Monoclinic CoAuAg6In4 from first principles

This crystal was built from NiAg3In2 (Pm; itself made from Ag by substitution) by replacing 50% of the Ni by Au in an ordered pattern, then replacing Ni by Co.

Method
The geometry is from PBEsol (VASP, 500 eV cutoff) under symmetry constraints. Single-point runs followed with r2SCAN (VASP). Values from the machine-learned potential PET-OMat-S follow a separate relaxation.

Computing times, on virtual CPUs of a shared Intel Xeon server
Method | k-points | One run
PBEsol (VASP) | 7×5×5 | 4.2 min on 8 CPUs
r2SCAN (VASP) | 7×5×5 | 18 min on 16 CPUs
PET-OMat-S | n/a | under 1 s on 1 CPU
One run is the wall time to compute the 12-atom cell from scratch, at fixed geometry with those k-points, plus any analysis of its bands, orbitals and charges, which differs between methods.

The density of states is a broadened average over interpolated bands, and can be 20% or more from the value at the Fermi level itself. The spins were started parallel, and another order may lie lower.

Structure
The crystal is monoclinic, Cm (No. 8), with a = 10.064 Å, b = 9.551 Å, c = 5.078 Å, β = 119.7°. Its sites are Au 2a (0.9211, 0, 0.002); Co 2a (0.4231, 0, 0.030); Ag 4b (0.0758, 0.256, 0.990), 2a (0.7475, 0, 0.337), 2a (0.2550, 0, 0.358), 4b (0.2491, 0.250, 0.651); In 4b (0.4062, 0.245, 0.298), 2a (0.5838, 0, 0.684), 2a (0.1073, 0, 0.710).

Properties
Property | PBEsol | PET-OMat-S | r2SCAN
Formation energy (eV/atom) | 0.011 | 0.024 | n/a
Spin moment per atom (μB) | 0.09 | n/a | 0.13
Volume per atom (Å³) | 17.66 | 18.82 | n/a
Bulk modulus (GPa) | n/a | 76 | n/a
Density of states within 0.4 eV of E_F (states/eV per atom) | 0.51 | n/a | 0.40

It has no band gap in PBEsol.

Stability
At 0 K, PET-OMat-S finds no imaginary vibration in a supercell of 24 atoms.